Relaxed structures: BaAg2O2

In BaAg2O2, a fraction x of the Ba atoms was replaced by Sr. Every composition used one cell of 10 atoms with 2 of these sites, and the atoms and the lattice relaxed.

BaAg2O2 (I41/amd), relaxed in PBEsol (GPAW):
{"group": "I4_1/amd", "origin": 2, "cell": {"a": 5.816, "c": 10.745}, "sites": [["Ag", "8c", 0, 0, 0], ["Ba", "4b", 0, 0.25, 0.375], ["O", "8e", 0, 0.25, 0.1353]]}
